Relaxed structures: Sr2ScCuO6

In Sr2ScCuO6, a fraction x of the Sr atoms was replaced by Ca. Every composition used one cell of 10 atoms with 2 of these sites, and the atoms and the lattice relaxed.

Sr2ScCuO6 (Fm-3m), relaxed in LDA+U (GPAW):
{"group": "Fm-3m", "cell": {"a": 7.717}, "sites": [["Cu", "4a", 0, 0, 0], ["O", "24e", 0, 0, 0.2402], ["Sc", "4b", 0, 0, 0.5], ["Sr", "8c", 0.25, 0.25, 0.25]]}

Sr2ScCuO6 (Fm-3m), relaxed in MS-PBEl (VASP):
{"group": "Fm-3m", "cell": {"a": 7.918}, "sites": [["Cu", "4a", 0, 0, 0], ["O", "24e", 0, 0, 0.2388], ["Sc", "4b", 0, 0, 0.5], ["Sr", "8c", 0.25, 0.25, 0.25]]}

SrCaScCuO6 (F-43m), unstable to distortion according to a learned potential, relaxed in PBEsol (VASP):
{"group": "F-43m", "cell": {"a": 7.753}, "sites": [["Ca", "4d", 0.25, 0.25, 0.75], ["Cu", "4a", 0, 0, 0], ["O", "24f", 0, 0, 0.2396], ["Sc", "4b", 0, 0, 0.5], ["Sr", "4c", 0.25, 0.25, 0.25]]}

SrCaScCuO6 (F-43m), unstable to distortion according to a learned potential, relaxed in LDA+U (GPAW):
{"group": "F-43m", "cell": {"a": 7.653}, "sites": [["Ca", "4d", 0.25, 0.25, 0.75], ["Cu", "4a", 0, 0, 0], ["O", "24f", 0, 0, 0.2399], ["Sc", "4b", 0, 0, 0.5], ["Sr", "4c", 0.25, 0.25, 0.25]]}

SrCaScCuO6 (F-43m), unstable to distortion according to a learned potential, relaxed in MS-PBEl (VASP):
{"group": "F-43m", "cell": {"a": 7.851}, "sites": [["Ca", "4d", 0.25, 0.25, 0.75], ["Cu", "4a", 0, 0, 0], ["O", "24f", 0, 0, 0.2385], ["Sc", "4b", 0, 0, 0.5], ["Sr", "4c", 0.25, 0.25, 0.25]]}

Ca2ScCuO6 (Fm-3m), unstable to distortion according to a learned potential, relaxed in PBEsol (VASP):
{"group": "Fm-3m", "cell": {"a": 7.685}, "sites": [["Ca", "8c", 0.25, 0.25, 0.25], ["Cu", "4a", 0, 0, 0], ["O", "24e", 0, 0, 0.2393], ["Sc", "4b", 0, 0, 0.5]]}

Ca2ScCuO6 (Fm-3m), unstable to distortion according to a learned potential, relaxed in LDA+U (GPAW):
{"group": "Fm-3m", "cell": {"a": 7.584}, "sites": [["Ca", "8c", 0.25, 0.25, 0.25], ["Cu", "4a", 0, 0, 0], ["O", "24e", 0, 0, 0.2397], ["Sc", "4b", 0, 0, 0.5]]}

Ca2ScCuO6 (Fm-3m), unstable to distortion according to a learned potential, relaxed in MS-PBEl (VASP):
{"group": "Fm-3m", "cell": {"a": 7.779}, "sites": [["Ca", "8c", 0.25, 0.25, 0.25], ["Cu", "4a", 0, 0, 0], ["O", "24e", 0, 0, 0.2384], ["Sc", "4b", 0, 0, 0.5]]}
